Monoclinic BiSb3S4Br4 from first principles

This crystal was derived from SbSBr (Pnma) by replacing 25% of the Sb by Bi in an ordered pattern.

GPAW relaxed the cell in PBE+D3(BJ), with GPAW's PBE PAW data sets, plane waves to 550 eV, Gaussian smearing of 0.02 eV, D3(BJ) dispersion. That geometry also served for r2SCAN+D3(BJ) (VASP). A copy was also relaxed with the machine-learned potential PET-OMat-S+D3(BJ).

Computing times, on virtual CPUs of a shared server
Method | k-points | One run
PBE+D3(BJ) (GPAW) | 3×6×3 | 4.8 min on 6 CPUs
r2SCAN+D3(BJ) (VASP) | 3×6×3 | not given
PET-OMat-S+D3(BJ) | n/a | under 1 s on 1 CPU
One run is the wall time to compute the 12-atom cell from scratch, at fixed geometry with those k-points, plus any analysis of its bands, orbitals and charges, which differs between methods.

Spin-orbit coupling is left out of the properties listed below, though the crystal holds Bi. The formation energy's elemental references include the Br2 molecule and the S8 molecule.

Method | Band gap (eV) | Formation energy (eV/atom) | Volume per atom (Å³) | Bulk modulus (GPa)
PBE+D3(BJ) | 1.59 | −0.662 | 26.22 | n/a
PET-OMat-S+D3(BJ) | n/a | −0.676 | 26.33 | 24
r2SCAN+D3(BJ) | 1.87 | n/a | n/a | n/a

In PBE+D3(BJ) the gap is indirect; the valence edge is mainly S p.

At 0 K, PET-OMat-S+D3(BJ) finds no imaginary vibration in a supercell of 24 atoms.

Monoclinic, Pm (No. 6), with a = 8.164 Å, b = 3.956 Å, c = 9.742 Å, β = 90.1°
S 1a (0.834, 0, 0.952), 1b (0.168, 1/2, 0.054), 1a (0.334, 0, 0.550), 1b (0.661, 1/2, 0.452)
Br 1a (0.510, 0, 0.181), 1b (0.484, 1/2, 0.826), 1a (0.013, 0, 0.327), 1b (0.986, 1/2, 0.669)
Bi 1a (0.138, 0, 0.862)
Sb 1b (0.876, 1/2, 0.130), 1a (0.626, 0, 0.630), 1b (0.368, 1/2, 0.367)